Crystal record: MnFeCoSn (F-43m)

This crystal was modelled from MnFeCoGa (F-43m) by replacing Ga by Sn.

Method
The geometry is from PBEsol (GPAW, 650 eV cutoff) under symmetry constraints. Single-point runs followed with r2SCAN (VASP). Values from the machine-learned potential PET-OMat-S follow a separate relaxation.

Computing times, on virtual CPUs of a shared server
Method | k-points | One run
PBEsol (GPAW) | 12×12×12 | 1.8 min on 8 CPUs
r2SCAN (VASP) | 12×12×12 | not given
PET-OMat-S | n/a | under 1 s on 1 CPU
One run is the wall time to compute the 4-atom cell from scratch, at fixed geometry with those k-points, plus any analysis of its bands, orbitals and charges, which differs between methods.

The formation energy's elemental references include antiferromagnetic fcc Mn. The spins were started parallel, and another order may lie lower.

Structure
The crystal is cubic (F-43m). Its primitive cell in extended XYZ format, in Å:
4
Lattice="0 2.9438 2.9438 2.9438 0 2.9438 2.9438 2.9438 0" pbc="T T T"
Mn 2.944 2.944 2.944
Fe 4.416 4.416 4.416
Co 1.472 1.472 1.472
Sn 0 0 0

Stability
At 0 K, PET-OMat-S finds no imaginary vibration in a supercell of 32 atoms.

Properties
Property | PBEsol | PET-OMat-S | r2SCAN
Formation energy (eV/atom) | −0.007 | −0.015 | n/a
Spin moment per atom (μB) | 1.02 | n/a | 1.51
Volume per atom (Å³) | 12.76 | 13.25 | n/a
Bulk modulus (GPa) | n/a | 162 | n/a

It has no band gap in PBEsol, and the states at the Fermi level are mainly Fe d, Co d and Mn d.

Experiment
The measured lattice constant a is 5.999 Å (Gupta et al., 2023; one of 2 reports), while PBEsol gives 5.888 Å. The measured volume per atom is 13.49 Å³ (Gupta et al., 2023; one of 2 reports), while PBEsol gives 12.76 Å³. The measured saturation moment per atom is 1.01 μB (Dixit et al., 2024; one of 2 reports; it includes the orbital moment), while PBEsol gives 1.02 μB.